Relaxed structures: Fe2NiTe2

Sheets with different numbers of (010) layers were taken from layered Fe2NiTe2, stacked as in the bulk. Indices refer to the conventional cell of the ordered crystal (Ibam). Each sheet stands free in vacuum, and its atoms and in-plane lattice relaxed.

Fe2NiTe2 (Ibam), spin-polarized, relaxed in rVV10:
{"group": "Ibam", "cell": {"a": 6.063, "b": 14.043, "c": 4.667}, "sites": [["Fe", "8j", 0.1347, 0.4426, 0.5], ["Ni", "4a", 0, 0, 0.25], ["Te", "8j", 0.2372, 0.137, 0.5]]}

Fe2NiTe2 (Ibam), spin-polarized, relaxed in r2SCAN+rVV10:
{"group": "Ibam", "cell": {"a": 6.096, "b": 14.063, "c": 4.712}, "sites": [["Fe", "8j", 0.1465, 0.4444, 0.5], ["Ni", "4a", 0, 0, 0.25], ["Te", "8j", 0.233, 0.1353, 0.5]]}

A sheet of Fe2NiTe2 (Ibam), 1 layer, spin-polarized, relaxed in r2SCAN+D3(BJ):
10
Lattice="6.1213 0 0 0 4.6942 0 0 0 16.847" pbc="T T F"
Te 1.434 0 6.518
Te 4.687 2.347 6.518
Fe 3.964 0 7.651
Fe 2.157 2.347 7.651
Ni 0 1.174 8.424
Ni 0 3.521 8.424
Fe 2.157 0 9.196
Fe 3.964 2.347 9.196
Te 4.687 0 10.329
Te 1.434 2.347 10.329

A sheet of Fe2NiTe2 (Ibam), 1 layer, spin-polarized, relaxed in rVV10:
10
Lattice="6.0665 0 0 0 4.6529 0 0 0 16.847" pbc="T T F"
Te 1.446 0 6.494
Te 4.621 2.326 6.494
Fe 3.862 0 7.627
Fe 2.205 2.326 7.627
Ni 0 1.163 8.424
Ni 0 3.49 8.424
Fe 2.205 0 9.22
Fe 3.862 2.326 9.22
Te 4.621 0 10.353
Te 1.446 2.326 10.353

A sheet of Fe2NiTe2 (Ibam), 1 layer, spin-polarized, relaxed in r2SCAN+rVV10:
10
Lattice="6.1157 0 0 0 4.6886 0 0 0 16.847" pbc="T T F"
Te 1.431 0 6.52
Te 4.685 2.344 6.52
Fe 3.959 0 7.653
Fe 2.156 2.344 7.653
Ni 0 1.172 8.424
Ni 0 3.516 8.424
Fe 2.156 0 9.194
Fe 3.959 2.344 9.194
Te 4.685 0 10.328
Te 1.431 2.344 10.328

A sheet of Fe2NiTe2 (Ibam), 2 layers, spin-polarized, relaxed in r2SCAN+D3(BJ):
20
Lattice="6.1045 0 0 0 4.6986 0 0 0 23.8689" pbc="T T F"
Te 1.428 0 6.504
Te 4.676 2.349 6.504
Fe 3.949 0 7.635
Fe 2.155 2.349 7.635
Ni 0 1.175 8.409
Ni 0 3.524 8.409
Fe 2.155 0 9.187
Fe 3.95 2.349 9.187
Te 4.679 0 10.312
Te 1.426 2.349 10.312
Te 1.626 0 13.557
Te 4.478 2.349 13.557
Fe 5.207 0 14.682
Fe 0.898 2.349 14.682
Ni 3.052 1.175 15.46
Ni 3.052 3.524 15.46
Fe 0.897 0 16.234
Fe 5.208 2.349 16.234
Te 4.48 0 17.365
Te 1.624 2.349 17.365

A sheet of Fe2NiTe2 (Ibam), 2 layers, spin-polarized, relaxed in rVV10:
20
Lattice="6.0635 0 0 0 4.6587 0 0 0 23.8689" pbc="T T F"
Te 1.445 0 6.486
Te 4.619 2.329 6.486
Fe 3.853 0 7.614
Fe 2.21 2.329 7.614
Ni 0 1.165 8.414
Ni 0 3.494 8.414
Fe 2.21 0 9.218
Fe 3.853 2.329 9.218
Te 4.625 0 10.341
Te 1.438 2.329 10.341
Te 1.593 0 13.528
Te 4.47 2.329 13.528
Fe 5.242 0 14.651
Fe 0.822 2.329 14.651
Ni 3.032 1.165 15.454
Ni 3.032 3.494 15.454
Fe 0.821 0 16.255
Fe 5.242 2.329 16.255
Te 4.476 0 17.383
Te 1.587 2.329 17.383

A sheet of Fe2NiTe2 (Ibam), 2 layers, spin-polarized, relaxed in r2SCAN+rVV10:
20
Lattice="6.1014 0 0 0 4.6988 0 0 0 23.8689" pbc="T T F"
Te 1.427 0 6.499
Te 4.674 2.349 6.499
Fe 3.947 0 7.631
Fe 2.155 2.349 7.631
Ni 0 1.175 8.401
Ni 0 3.524 8.401
Fe 2.153 0 9.18
Fe 3.948 2.349 9.18
Te 4.678 0 10.307
Te 1.423 2.349 10.307
Te 1.627 0 13.562
Te 4.474 2.349 13.562
Fe 5.204 0 14.689
Fe 0.897 2.349 14.689
Ni 3.051 1.175 15.468
Ni 3.051 3.524 15.468
Fe 0.896 0 16.238
Fe 5.205 2.349 16.238
Te 4.478 0 17.37
Te 1.624 2.349 17.37
